Magnetic moments of Nd2Mn6Rh6P7 (P-1)

The starting structure is that of Dy2Rh12P7 (P-3), with Dy replaced by Nd, and the Rh on one of its sites replaced by Mn.

Method
VASP relaxed the atoms and the lattice in PBE, with PBE PAW potentials (P, Mn_pv, Rh_pv, Nd_3), a 520 eV cutoff, Gaussian smearing of 0.1 eV and 3×3×7 k-points along the computed cell's own vectors. The spins are collinear and spin–orbit coupling is left out, so no moment has an orbital part. An atom's moment is the part within a sphere round it, so the atoms' moments needn't add up to the cell's. In a test, such moments on V to Ni lay typically 0.2 to 0.4 μB from measured ordered moments. In a test, a search of spin orders like the one below ended with antiparallel spins for three in four known antiferromagnets, and with parallel ones for seven in eight ferromagnets.

Computing times, on virtual CPUs of a shared Intel Xeon server
Method | k-points | Work | Runs | Total CPU time
PBE (VASP) | 3×3×7 | 1 cell of 21 atoms, relaxed | 6 | 7.7 h
A total includes any relaxation, mostly from another method's geometry, and further runs for band edges, spin states, other properties or references, whose cells and meshes can differ.

The relaxed crystal lies within 0.1 Å of the higher symmetry P-3. In a test of crystals so near a higher symmetry, about one in twenty had stopped over 1 meV per atom short of its minimum. The 4f electrons of Nd are frozen in the core, as in Nd³⁺, so no computed moment includes theirs. By Hund's rules the free ion has 3.27 μB, from spin and orbit together, and a crystal's field can lower that. The PBE formation energy is against the pure elements, each relaxed by the same method, and has no fitted corrections. In a test on known compounds, such values lay typically 0.05 eV per atom from measured enthalpies, and over 0.18 in one case of ten. It doesn't show whether the crystal is stable against other compounds.

Structure
The crystal is triclinic (P-1). Its 21-atom cell in extended XYZ format, in Å:
21
Lattice="9.5749 0.0057 0.0024 -4.7825 8.2832 0.0032 0.0009 0.002 3.7361" pbc="T T T"
P 0 0.001 1.868
P 2.545 2.433 2.821
P 6.214 1.006 2.82
P 5.628 4.874 2.821
P 2.249 5.858 0.92
P -1.421 7.285 0.922
P -0.834 3.417 0.92
Mn 3.959 0.396 2.81
Mn 7.245 3.236 2.811
Mn 3.163 4.652 2.809
Mn 0.834 7.895 0.932
Mn -2.452 5.055 0.931
Mn 1.63 3.639 0.932
Rh 0.168 2.189 2.786
Rh 2.81 7.337 2.785
Rh -2.964 7.042 2.784
Rh 4.626 6.102 0.956
Rh 1.983 0.954 0.956
Rh 7.758 1.249 0.957
Nd 0.003 5.521 2.796
Nd 4.79 2.77 0.946

Spin moments in μB, without the 4f electrons of Nd, in the same order of atoms:
PBE: 0.00 0.03 −0.06 −0.02 0.03 −0.06 −0.02 2.16 1.97 −2.07 2.16 1.97 −2.07 0.03 −0.05 0.04 0.03 −0.05 0.04 −0.02 −0.02

Results
Property | Method and value
Net spin moment of the 21-atom cell, without the 4f electrons of Nd | PBE gives 4.02 μB
Formation energy | PBE gives −0.760 eV/atom
Volume | PBE gives 14.12 Å³ per atom

In PBE the state given has antiparallel spins that don't cancel, and no gap or one of under 0.1 eV. Its spins started with sizes of 4 μB on Mn. The crystal was first relaxed from a start with parallel spins, and two other patterns of signs were then tried at that geometry. The lower lay 25 meV per atom of Mn below the first state, so it was relaxed in its turn and is the one given. The first had parallel spins, with a net moment of 10.87 μB for this cell. An order that wasn't tried may lie lower. The relaxation kept the symmetry of the atoms and their starting spins. Any distortions of under 0.02 Å were then averaged out. The crystal started in the space group P-3 and ended in P-1. That change may belong to this one state at 0 K, and need not be seen in a sample.